Relaxed structures: TiTaO4

In TiTaO4 at 12 GPa, every Ti atom was replaced by Mo, Hf or W. Each began in the structure of TiTaO4, and the atoms and the lattice relaxed at 12 GPa within its symmetry.

TiTaO4 (I-4m2), at 12 GPa, relaxed in PBEsol (VASP):
{"group": "I-4m2", "cell": {"a": 3.904, "c": 8.582}, "sites": [["O", "4e", 0, 0, 0.2353], ["O", "4f", 0, 0.5, 0.5144], ["Ta", "2a", 0, 0, 0], ["Ti", "2d", 0, 0.5, 0.75]]}

HfTaO4 (I-4m2), at 12 GPa, relaxed in PBEsol (VASP):
{"group": "I-4m2", "cell": {"a": 3.999, "c": 9.04}, "sites": [["Hf", "2d", 0, 0.5, 0.75], ["O", "4e", 0, 0, 0.2253], ["O", "4f", 0, 0.5, 0.5148], ["Ta", "2a", 0, 0, 0]]}

WTaO4 (I-4m2), at 12 GPa, relaxed in PBEsol (VASP):
{"group": "I-4m2", "cell": {"a": 3.939, "c": 8.202}, "sites": [["O", "4e", 0, 0, 0.2567], ["O", "4f", 0, 0.5, 0.0058], ["Ta", "2a", 0, 0, 0], ["W", "2d", 0, 0.5, 0.75]]}
